Relaxed structures: LaAlO3

Biaxial strain was applied to LaAlO3 in the (001) plane. Positive strain is tensile. The atoms and the rest of the lattice relaxed, so that the only stress is the imposed one.

LaAlO3 (Imma), relaxed in r2SCAN+D4 (VASP):
{"group": "Imma", "cell": {"a": 5.341, "b": 7.544, "c": 5.356}, "sites": [["Al", "4a", 0, 0, 0], ["La", "4e", 0, 0.25, 0.4995], ["O", "4e", 0, 0.25, 0.9643], ["O", "8g", 0.25, 0.0182, 0.25]]}

LaAlO3 (Imma), +1.2% biaxial strain in the (001) plane, relaxed in r2SCAN (VASP):
{"group": "Imma", "cell": {"a": 5.42, "b": 7.656, "c": 5.337}, "sites": [["Al", "4b", 0, 0, 0.5], ["La", "4e", 0, 0.25, 0.0023], ["O", "4e", 0, 0.25, 0.5375], ["O", "8g", 0.25, 0.0196, 0.25]]}

LaAlO3 (Imma), +1.2% biaxial strain in the (001) plane, relaxed in PBEsol (VASP):
{"group": "Imma", "cell": {"a": 5.403, "b": 7.629, "c": 5.328}, "sites": [["Al", "4b", 0, 0, 0.5], ["La", "4e", 0, 0.25, 0.003], ["O", "4e", 0, 0.25, 0.5448], ["O", "8g", 0.25, 0.0237, 0.25]]}

LaAlO3 (Imma), +1.2% biaxial strain in the (001) plane, relaxed in PBE (Quantum ESPRESSO):
{"group": "Imma", "cell": {"a": 5.47, "b": 7.726, "c": 5.395}, "sites": [["Al", "4b", 0, 0, 0.5], ["La", "4e", 0, 0.25, 0.0036], ["O", "4e", 0, 0.25, 0.5488], ["O", "8g", 0.25, 0.0259, 0.25]]}

LaAlO3 (Imma), +1.2% biaxial strain in the (001) plane, relaxed in r2SCAN+D4 (VASP):
{"group": "Imma", "cell": {"a": 5.405, "b": 7.635, "c": 5.323}, "sites": [["Al", "4b", 0, 0, 0.5], ["La", "4e", 0, 0.25, 0.002], ["O", "4e", 0, 0.25, 0.5367], ["O", "8g", 0.25, 0.0192, 0.25]]}

LaAlO3 (Imma), +2.4% biaxial strain in the (001) plane, relaxed in r2SCAN (VASP):
{"group": "Imma", "cell": {"a": 5.484, "b": 7.747, "c": 5.307}, "sites": [["Al", "4b", 0, 0, 0.5], ["La", "4e", 0, 0.25, 0.0038], ["O", "4e", 0, 0.25, 0.5392], ["O", "8g", 0.25, 0.0211, 0.25]]}

LaAlO3 (Imma), +2.4% biaxial strain in the (001) plane, relaxed in PBEsol (VASP):
{"group": "Imma", "cell": {"a": 5.467, "b": 7.719, "c": 5.296}, "sites": [["Al", "4b", 0, 0, 0.5], ["La", "4e", 0, 0.25, 0.0048], ["O", "4e", 0, 0.25, 0.5461], ["O", "8g", 0.25, 0.0251, 0.25]]}

LaAlO3 (Imma), +2.4% biaxial strain in the (001) plane, relaxed in PBE (Quantum ESPRESSO):
{"group": "Imma", "cell": {"a": 5.534, "b": 7.818, "c": 5.363}, "sites": [["Al", "4b", 0, 0, 0.5], ["La", "4e", 0, 0.25, 0.0055], ["O", "4e", 0, 0.25, 0.5503], ["O", "8g", 0.25, 0.0274, 0.25]]}

LaAlO3 (Imma), +2.4% biaxial strain in the (001) plane, relaxed in r2SCAN+D4 (VASP):
{"group": "Imma", "cell": {"a": 5.469, "b": 7.725, "c": 5.293}, "sites": [["Al", "4b", 0, 0, 0.5], ["La", "4e", 0, 0.25, 0.0035], ["O", "4e", 0, 0.25, 0.5384], ["O", "8g", 0.25, 0.0206, 0.25]]}

LaAlO3 (Imma), +3.6% biaxial strain in the (001) plane, relaxed in r2SCAN (VASP):
{"group": "Imma", "cell": {"a": 5.548, "b": 7.838, "c": 5.279}, "sites": [["Al", "4b", 0, 0, 0.5], ["La", "4e", 0, 0.25, 0.0054], ["O", "4e", 0, 0.25, 0.5416], ["O", "8g", 0.25, 0.023, 0.25]]}

LaAlO3 (Imma), +3.6% biaxial strain in the (001) plane, relaxed in PBEsol (VASP):
{"group": "Imma", "cell": {"a": 5.531, "b": 7.81, "c": 5.266}, "sites": [["Al", "4b", 0, 0, 0.5], ["La", "4e", 0, 0.25, 0.0066], ["O", "4e", 0, 0.25, 0.5477], ["O", "8g", 0.25, 0.0268, 0.25]]}

LaAlO3 (Imma), +3.6% biaxial strain in the (001) plane, relaxed in PBE (Quantum ESPRESSO):
{"group": "Imma", "cell": {"a": 5.599, "b": 7.909, "c": 5.333}, "sites": [["Al", "4b", 0, 0, 0.5], ["La", "4e", 0, 0.25, 0.0075], ["O", "4e", 0, 0.25, 0.5522], ["O", "8g", 0.25, 0.0292, 0.25]]}

LaAlO3 (Imma), +3.6% biaxial strain in the (001) plane, relaxed in r2SCAN+D4 (VASP):
{"group": "Imma", "cell": {"a": 5.533, "b": 7.816, "c": 5.265}, "sites": [["Al", "4b", 0, 0, 0.5], ["La", "4e", 0, 0.25, 0.0052], ["O", "4e", 0, 0.25, 0.5409], ["O", "8g", 0.25, 0.0226, 0.25]]}

LaAlO3 (Imma), +3.6% biaxial strain in the (001) plane, other dimensions held, relaxed in r2SCAN (VASP):
{"group": "Imma", "cell": {"a": 5.548, "b": 7.838, "c": 5.37}, "sites": [["Al", "4b", 0, 0, 0.5], ["La", "4e", 0, 0.25, 0.0049], ["O", "4e", 0, 0.25, 0.5464], ["O", "8g", 0.25, 0.0251, 0.25]]}

LaAlO3 (Imma), +3.6% biaxial strain in the (001) plane, other dimensions held, relaxed in PBEsol (VASP):
{"group": "Imma", "cell": {"a": 5.531, "b": 7.81, "c": 5.362}, "sites": [["Al", "4b", 0, 0, 0.5], ["La", "4e", 0, 0.25, 0.0062], ["O", "4e", 0, 0.25, 0.5528], ["O", "8g", 0.25, 0.029, 0.25]]}

LaAlO3 (Imma), +3.6% biaxial strain in the (001) plane, other dimensions held, relaxed in PBE (Quantum ESPRESSO):
{"group": "Imma", "cell": {"a": 5.599, "b": 7.909, "c": 5.428}, "sites": [["Al", "4b", 0, 0, 0.5], ["La", "4e", 0, 0.25, 0.0069], ["O", "4e", 0, 0.25, 0.5566], ["O", "8g", 0.25, 0.031, 0.25]]}

LaAlO3 (Imma), +3.6% biaxial strain in the (001) plane, other dimensions held, relaxed in r2SCAN+D4 (VASP):
{"group": "Imma", "cell": {"a": 5.533, "b": 7.816, "c": 5.356}, "sites": [["Al", "4b", 0, 0, 0.5], ["La", "4e", 0, 0.25, 0.0046], ["O", "4e", 0, 0.25, 0.5458], ["O", "8g", 0.25, 0.0247, 0.25]]}
